Relaxed structures: TaNbCo6

Biaxial strain was applied to TaNbCo6 in the (001) plane. Positive strain is tensile. The atoms and the rest of the lattice relaxed, so that the only stress is the imposed one.

TaNbCo6 (P4/mmm), relaxed in PBEsol (GPAW):
{"group": "P4/mmm", "cell": {"a": 5.082, "c": 3.595}, "sites": [["Co", "2f", 0, 0.5, 0], ["Co", "4k", 0.2506, 0.2506, 0.5], ["Nb", "1c", 0.5, 0.5, 0], ["Ta", "1a", 0, 0, 0]]}

TaNbCo6 (P4/mmm), -1.6% biaxial strain in the (001) plane, relaxed in PBEsol (GPAW):
{"group": "P4/mmm", "cell": {"a": 5.0, "c": 3.649}, "sites": [["Co", "2f", 0, 0.5, 0], ["Co", "4k", 0.2505, 0.2505, 0.5], ["Nb", "1c", 0.5, 0.5, 0], ["Ta", "1a", 0, 0, 0]]}

TaNbCo6 (P4/mmm), -0.8% biaxial strain in the (001) plane, relaxed in PBEsol (GPAW):
{"group": "P4/mmm", "cell": {"a": 5.041, "c": 3.622}, "sites": [["Co", "2f", 0, 0.5, 0], ["Co", "4k", 0.2505, 0.2505, 0.5], ["Nb", "1c", 0.5, 0.5, 0], ["Ta", "1a", 0, 0, 0]]}

TaNbCo6 (P4/mmm), +0.8% biaxial strain in the (001) plane, relaxed in PBEsol (GPAW):
{"group": "P4/mmm", "cell": {"a": 5.122, "c": 3.568}, "sites": [["Co", "2f", 0, 0.5, 0], ["Co", "4k", 0.2506, 0.2506, 0.5], ["Nb", "1c", 0.5, 0.5, 0], ["Ta", "1a", 0, 0, 0]]}

TaNbCo6 (P4/mmm), +1.6% biaxial strain in the (001) plane, relaxed in PBEsol (GPAW):
{"group": "P4/mmm", "cell": {"a": 5.163, "c": 3.54}, "sites": [["Co", "2f", 0, 0.5, 0], ["Co", "4k", 0.2506, 0.2506, 0.5], ["Nb", "1c", 0.5, 0.5, 0], ["Ta", "1a", 0, 0, 0]]}

TaNbCo6 (P4/mmm), +1.6% biaxial strain in the (001) plane, other dimensions held, relaxed in PBEsol (GPAW):
{"group": "P4/mmm", "cell": {"a": 5.163, "c": 3.594}, "sites": [["Co", "2f", 0, 0.5, 0], ["Co", "4k", 0.2505, 0.2505, 0.5], ["Nb", "1c", 0.5, 0.5, 0], ["Ta", "1a", 0, 0, 0]]}
